Relaxed structures: SnGeO2

In SnGeO2, every O atom was replaced by S, Se or Te. Each began in the structure of SnGeO2, and the atoms and the lattice relaxed within its symmetry.

SnGeO2 (P4mm), unstable to distortion according to a learned potential, relaxed in LDA (GPAW):
{"group": "P4mm", "cell": {"a": 3.641, "c": 4.415}, "sites": [["Ge", "1a", 0, 0, 0.2669], ["O", "2c", 0, 0.5, 0.4872], ["Sn", "1b", 0.5, 0.5, 0.7587]]}

SnGeS2 (P4mm), unstable to distortion according to a learned potential, relaxed in r2SCAN+rVV10 (our DFT code):
{"group": "P4mm", "cell": {"a": 4.697, "c": 4.237}, "sites": [["Ge", "1a", 0, 0, 0.2459], ["S", "2c", 0, 0.5, 0.4814], ["Sn", "1b", 0.5, 0.5, 0.7914]]}

SnGeS2 (P4mm), unstable to distortion according to a learned potential, relaxed in rVV10 (our DFT code):
{"group": "P4mm", "cell": {"a": 4.829, "c": 4.219}, "sites": [["Ge", "1a", 0, 0, 0.2436], ["S", "2c", 0, 0.5, 0.4798], ["Sn", "1b", 0.5, 0.5, 0.7967]]}

SnGeS2 (P4mm), unstable to distortion according to a learned potential, relaxed in LDA (GPAW):
{"group": "P4mm", "cell": {"a": 4.634, "c": 4.007}, "sites": [["Ge", "1a", 0, 0, 0.2298], ["S", "2c", 0, 0.5, 0.4791], ["Sn", "1b", 0.5, 0.5, 0.8121]]}

SnGeSe2 (P4mm), unstable to distortion according to a learned potential, relaxed in r2SCAN+rVV10 (our DFT code):
{"group": "P4mm", "cell": {"a": 4.964, "c": 4.222}, "sites": [["Ge", "1a", 0, 0, 0.236], ["Se", "2c", 0, 0.5, 0.4799], ["Sn", "1b", 0.5, 0.5, 0.8041]]}

SnGeSe2 (P4mm), unstable to distortion according to a learned potential, relaxed in rVV10 (our DFT code):
{"group": "P4mm", "cell": {"a": 5.096, "c": 4.214}, "sites": [["Ge", "1a", 0, 0, 0.2288], ["Se", "2c", 0, 0.5, 0.4785], ["Sn", "1b", 0.5, 0.5, 0.8141]]}

SnGeSe2 (P4mm), unstable to distortion according to a learned potential, relaxed in LDA (GPAW):
{"group": "P4mm", "cell": {"a": 4.893, "c": 3.951}, "sites": [["Ge", "1a", 0, 0, 0.2136], ["Se", "2c", 0, 0.5, 0.4764], ["Sn", "1b", 0.5, 0.5, 0.8335]]}

SnGeTe2 (P4mm), unstable to distortion according to a learned potential, relaxed in r2SCAN+rVV10 (our DFT code):
{"group": "P4mm", "cell": {"a": 5.317, "c": 4.319}, "sites": [["Ge", "1a", 0, 0, 0.2133], ["Sn", "1b", 0.5, 0.5, 0.8283], ["Te", "2c", 0, 0.5, 0.4792]]}

SnGeTe2 (P4mm), unstable to distortion according to a learned potential, relaxed in rVV10 (our DFT code):
{"group": "P4mm", "cell": {"a": 5.419, "c": 4.339}, "sites": [["Ge", "1a", 0, 0, 0.1962], ["Sn", "1b", 0.5, 0.5, 0.8461], ["Te", "2c", 0, 0.5, 0.4788]]}

SnGeTe2 (P4mm), unstable to distortion according to a learned potential, relaxed in LDA (GPAW) (doubtful: it relaxed to a cell whose proportions differ from the given one's by over 8%):
{"group": "P4mm", "cell": {"a": 5.22, "c": 3.919}, "sites": [["Ge", "1a", 0, 0, 0.1636], ["Sn", "1b", 0.5, 0.5, 0.8875], ["Te", "2c", 0, 0.5, 0.4745]]}
